Relaxed structures: Cu3Sn

Biaxial strain was applied to Cu3Sn in the (010) plane. Positive strain is tensile. The atoms and the rest of the lattice relaxed, so that the only stress is the imposed one.

Cu3Sn (Pmmn), relaxed in HISS:
{"group": "Pmmn", "origin": 2, "cell": {"a": 4.359, "b": 5.489, "c": 4.775}, "sites": [["Cu", "2a", 0.25, 0.25, 0.1866], ["Cu", "4e", 0.25, 0.5009, 0.6598], ["Sn", "2b", 0.25, 0.75, 0.1662]]}

Cu3Sn (Pmmn), -1.2% biaxial strain in the (010) plane, relaxed in r2SCAN:
{"group": "Pmmn", "origin": 2, "cell": {"a": 4.229, "b": 5.56, "c": 4.731}, "sites": [["Cu", "2a", 0.25, 0.25, 0.2012], ["Cu", "4e", 0.25, 0.5042, 0.6566], ["Sn", "2b", 0.25, 0.75, 0.16]]}

Cu3Sn (Pmmn), -1.2% biaxial strain in the (010) plane, relaxed in PBEsol:
{"group": "Pmmn", "origin": 2, "cell": {"a": 4.205, "b": 5.52, "c": 4.723}, "sites": [["Cu", "2a", 0.25, 0.25, 0.2017], ["Cu", "4e", 0.25, 0.504, 0.6559], ["Sn", "2b", 0.25, 0.75, 0.1581]]}

Cu3Sn (Pmmn), -2.4% biaxial strain in the (010) plane, relaxed in r2SCAN:
{"group": "Pmmn", "origin": 2, "cell": {"a": 4.178, "b": 5.647, "c": 4.674}, "sites": [["Cu", "2a", 0.25, 0.25, 0.2019], ["Cu", "4e", 0.25, 0.5052, 0.659], ["Sn", "2b", 0.25, 0.75, 0.1629]]}

Cu3Sn (Pmmn), -2.4% biaxial strain in the (010) plane, relaxed in PBEsol:
{"group": "Pmmn", "origin": 2, "cell": {"a": 4.154, "b": 5.606, "c": 4.666}, "sites": [["Cu", "2a", 0.25, 0.25, 0.2022], ["Cu", "4e", 0.25, 0.5049, 0.6581], ["Sn", "2b", 0.25, 0.75, 0.1609]]}

Cu3Sn (Pmmn), -3.6% biaxial strain in the (010) plane, relaxed in r2SCAN:
{"group": "Pmmn", "origin": 2, "cell": {"a": 4.126, "b": 5.747, "c": 4.616}, "sites": [["Cu", "2a", 0.25, 0.25, 0.2033], ["Cu", "4e", 0.25, 0.5064, 0.6619], ["Sn", "2b", 0.25, 0.75, 0.1667]]}

Cu3Sn (Pmmn), -3.6% biaxial strain in the (010) plane, relaxed in PBEsol:
{"group": "Pmmn", "origin": 2, "cell": {"a": 4.102, "b": 5.707, "c": 4.608}, "sites": [["Cu", "2a", 0.25, 0.25, 0.2033], ["Cu", "4e", 0.25, 0.5061, 0.6609], ["Sn", "2b", 0.25, 0.75, 0.1648]]}

Cu3Sn (Pmmn), -3.6% biaxial strain in the (010) plane, relaxed in HISS:
{"group": "Pmmn", "origin": 2, "cell": {"a": 4.201, "b": 5.79, "c": 4.606}, "sites": [["Cu", "2a", 0.25, 0.25, 0.1951], ["Cu", "4e", 0.25, 0.5045, 0.6681], ["Sn", "2b", 0.25, 0.75, 0.1741]]}

Cu3Sn (Pmmn), -3.6% biaxial strain in the (010) plane, relaxed in HSE06:
{"group": "Pmmn", "origin": 2, "cell": {"a": 4.204, "b": 5.795, "c": 4.657}, "sites": [["Cu", "2a", 0.25, 0.25, 0.1969], ["Cu", "4e", 0.25, 0.505, 0.6647], ["Sn", "2b", 0.25, 0.75, 0.1704]]}

Cu3Sn (Pmmn), -3.6% biaxial strain in the (010) plane, other dimensions held, relaxed in r2SCAN:
{"group": "Pmmn", "origin": 2, "cell": {"a": 4.126, "b": 5.476, "c": 4.616}, "sites": [["Cu", "2a", 0.25, 0.25, 0.1986], ["Cu", "4e", 0.25, 0.5037, 0.659], ["Sn", "2b", 0.25, 0.75, 0.1616]]}

Cu3Sn (Pmmn), -3.6% biaxial strain in the (010) plane, other dimensions held, relaxed in PBEsol:
{"group": "Pmmn", "origin": 2, "cell": {"a": 4.102, "b": 5.437, "c": 4.608}, "sites": [["Cu", "2a", 0.25, 0.25, 0.1986], ["Cu", "4e", 0.25, 0.5034, 0.6582], ["Sn", "2b", 0.25, 0.75, 0.1599]]}
